Sc2InAlGaN5 (Imm2)

This crystal was built from Sc2InAl2N5 (Imm2; itself made from ScN by substitution) by replacing 50% of the Al by Ga in an ordered pattern.

Structure relaxed by PBEsol in the program VASP. Also run on that structure: r2SCAN (VASP). Relaxed separately: the machine-learned potential SevenNet-0.

Computing times, on virtual CPUs of a shared server
Method | k-points | One run
PBEsol (VASP) | 8×8×8 | 4.5 min on 1 CPU
r2SCAN (VASP) | 8×8×8 | 4.6 min on 2 CPUs
SevenNet-0 | n/a | under 1 s on 1 CPU
One run is the wall time to compute the 10-atom cell from scratch, at fixed geometry with those k-points, plus any analysis of its bands, orbitals and charges, which differs between methods.

A machine-learned potential finds that this structure, once disturbed, distorts and gains at least 6 meV per atom.

data_Sc2InAlGaN5
_symmetry_space_group_name_H-M 'Imm2'
_symmetry_Int_Tables_number 44
_cell_length_a 3.092
_cell_length_b 4.448
_cell_length_c 15.402
_cell_angle_alpha 90
_cell_angle_beta 90
_cell_angle_gamma 90
loop_
_atom_site_label
_atom_site_fract_x
_atom_site_fract_y
_atom_site_fract_z
N1 0.5 0 0.4936
N2 0.5 0 0.1053
N3 0 0.5 0.2134
N4 0.5 0 0.2944
N5 0 0.5 0.3945
Ga1 0 0 0.2041
Al1 0 0 0.7999
Sc1 0 0 0.9982
Sc2 0 0 0.3936
In1 0 0 0.6031

Sc has 6 N at 2.17 to 2.26 Å; Al has 6 N at 2.04 to 2.23 Å; In has 6 N at 2.22 to 2.30 Å.

Property | PBEsol | SevenNet-0 | r2SCAN
Band gap (eV) | 1.38 | n/a | 1.90
Formation energy (eV/atom) | −1.040 | −0.918 | n/a
Volume per atom (Å³) | 10.59 | 10.90 | n/a
Harmonic-mean electron mass (m_e) | 0.445 | n/a | 0.491
Harmonic-mean hole mass (m_e) | 0.47 | n/a | 0.48
Mean electronic permittivity | 8.60 | n/a | n/a

In PBEsol the gap is direct; the valence edge is mainly N p; the conduction edge is mainly Sc d. Local-orbital LDA in the program SIESTA disagrees on the formation energy, giving −1.461 eV/atom.

At 0 K, PBEsol finds it unstable, with imaginary vibration at the zone centre (down to 115i cm⁻¹).